Relaxed structures: NbW2MoS8

One point defect at a time was put into NbW2MoS8: S vacancy (site 2 of 4); S vacancy (site 3 of 4); W vacancy. The perfect cell has 36 atoms. Its lattice was held, and the atoms relaxed.

A neutral S vacancy (site 2 of 4) in NbW2MoS8 (P-6m2), 36-atom cell, relaxed in PBE+D3(BJ) (VASP):
{"group": "P31m", "cell": {"a": 5.521, "c": 24.044}, "sites": [["Mo", "3c", 0, "2/3", 0.5001], ["Nb", "3c", 0, 0.6576, 0.9987], ["S", "1a", 0, 0, 0.4356], ["S", "1a", 0, 0, 0.5647], ["S", "1a", 0, 0, 0.936], ["S", "2b", "1/3", "2/3", 0.0667], ["S", "2b", "1/3", "2/3", 0.4356], ["S", "2b", "1/3", "2/3", 0.5647], ["S", "2b", "1/3", "2/3", 0.9319], ["S", "3c", 0, 0.6665, 0.6855], ["S", "3c", 0, 0.6665, 0.3149], ["S", "3c", 0, 0.6671, 0.1849], ["S", "3c", 0, 0.6673, 0.8154], ["W", "1a", 0, 0, 0.2499], ["W", "1a", 0, 0, 0.7504], ["W", "2b", "1/3", "2/3", 0.2498], ["W", "2b", "1/3", "2/3", 0.7505]]}

A neutral S vacancy (site 3 of 4) in NbW2MoS8 (P-6m2), 36-atom cell, relaxed in PBE+D3(BJ) (VASP):
{"group": "P31m", "cell": {"a": 5.521, "c": 24.044}, "sites": [["Mo", "1a", 0, 0, 0.5003], ["Mo", "2b", "1/3", "2/3", 0.5003], ["Nb", "1a", 0, 0, 0], ["Nb", "2b", "1/3", "2/3", 0.9998], ["S", "1a", 0, 0, 0.1853], ["S", "1a", 0, 0, 0.3152], ["S", "1a", 0, 0, 0.8138], ["S", "2b", "1/3", "2/3", 0.1853], ["S", "2b", "1/3", "2/3", 0.3152], ["S", "2b", "1/3", "2/3", 0.6849], ["S", "2b", "1/3", "2/3", 0.8142], ["S", "3c", 0, 0.333, 0.5649], ["S", "3c", 0, 0.333, 0.9332], ["S", "3c", 0, 0.3334, 0.4358], ["S", "3c", 0, 0.3335, 0.0667], ["W", "3c", 0, 0.3287, 0.7496], ["W", "3c", 0, "1/3", 0.2502]]}

A neutral W vacancy in NbW2MoS8 (P-6m2), 36-atom cell, relaxed in PBE+D3(BJ) (VASP):
35
Lattice="4.7812 -2.7604 0 0 -5.5208 0 0 0 -24.0436" pbc="T T T"
Nb 3.181 -5.521 -24.029
Nb 1.588 -2.76 -24.029
Nb 4.776 -2.761 -24.029
S 4.776 -6.441 -22.42
S 3.182 -3.68 -22.424
S 1.588 -0.92 -22.426
S 3.106 -5.56 -19.546
S 1.592 -2.675 -19.546
S 0.067 -0.046 -19.546
W 3.182 -3.68 -18.333
W 1.588 -0.92 -17.73
S 3.185 -5.44 -16.517
S 1.656 -2.803 -16.517
S 4.705 -2.798 -16.517
S 4.776 -6.441 -13.591
S 3.182 -3.68 -13.585
S 1.588 -0.92 -13.592
Mo 3.181 -5.521 -12.036
Mo 1.589 -2.76 -12.036
Mo 4.776 -2.761 -12.036
S 4.776 -6.441 -10.487
S 3.182 -3.68 -10.485
S 1.588 -0.92 -10.486
S 3.182 -5.521 -7.581
S 1.588 -2.76 -7.581
S 4.776 -2.76 -7.581
W 4.776 -6.441 -6.019
W 3.182 -3.68 -6.019
W 1.588 -0.92 -6.019
S 3.182 -5.521 -4.457
S 1.588 -2.76 -4.457
S 4.776 -2.76 -4.457
S 4.776 -6.441 -1.589
S 3.182 -3.68 -1.591
S 1.588 -0.92 -1.592
